Crystal record: LaCuPdIn (R3m)

This crystal was built from LaPtPdIn (R3m) by replacing Pt by Cu.

Method
We optimised the atoms and lattice with plane-wave r2SCAN in our DFT code, keeping the symmetry. For comparison we relaxed it with PBEsol (our DFT code).

Computing times, on virtual CPUs of a shared AMD EPYC server
Method | k-points | One run
r2SCAN (our DFT code) | 9×9×9 | 57 s on 1 CPU
PBEsol (our DFT code) | 9×9×9 | 35 s on 1 CPU
mBEEF (VASP) | 9×9×9 | not given
LAK (VASP) | 9×9×9 | not given
HSE06 (our DFT code) | 7×7×7 | 63 s on 4 CPUs
One run is the wall time to compute the 4-atom cell from scratch, at fixed geometry with those k-points, plus any analysis of its bands, orbitals and charges, which differs between methods.

The plasma energy is the unscreened one, from the bands' slopes on the Fermi surface, which was sampled on a fine grid of its own, and not on the k-mesh. It is not the plasmon's energy, which is shifted by transitions between bands. Among metals that have been measured, Drude fits to optical data mostly come within 10% of such values for simple and noble metals. They are up to about 40% lower for transition metals and their compounds, and lower still for strongly correlated ones. The mean over directions is a root mean square, and can be far from the value in any one direction: here the values in the basal plane and along c differ by a factor of up to 1.9. The product ρλ of resistivity and mean free path follows from the Fermi surface alone, which was sampled on a fine grid of its own, and not on the k-mesh. It assumes one mean free path λ for all electrons, and gives neither ρ nor λ by itself. The smaller it is, the less resistivity a thin film's or wire's surfaces add. As a guide to real films it is rough: among metals that have been measured, fits to resistivity against thickness match it for some, and are larger for most, at times tenfold. The mean over directions is a harmonic one, and can be far from the value in any one direction: here the values in the basal plane and along c differ by a factor of up to 2.1.

Structure
The crystal is trigonal (R3m). Its primitive cell in POSCAR format:
LaCuPdIn
1.0
2.3075 1.3322 4.7494
-2.3075 1.3322 4.7494
0 -2.6644 4.7494
Pd In La Cu
1 1 1 1
Direct
0.791 0.791 0.791
0.5074 0.5074 0.5074
0.0005 0.0005 0.0005
0.205 0.205 0.205

Stability
At 0 K, PBEsol finds an imaginary vibration in a supercell of 256 atoms, which may only come from too few k-points.

Properties
Property | Method and value
Formation energy (eV/atom) | r2SCAN gives −0.557, PBEsol gives −0.494
Volume per atom (Å³) | r2SCAN gives 21.90, PBEsol gives 21.05
Drude plasma energy (mean over directions), in eV | r2SCAN gives 4.82, PBEsol gives 4.87
Resistivity times mean free path, ρλ (mean over directions), in 10⁻¹⁶ Ω m² | r2SCAN gives 12.0, PBEsol gives 11.5

It has no band gap in r2SCAN. It has none in HSE06 either.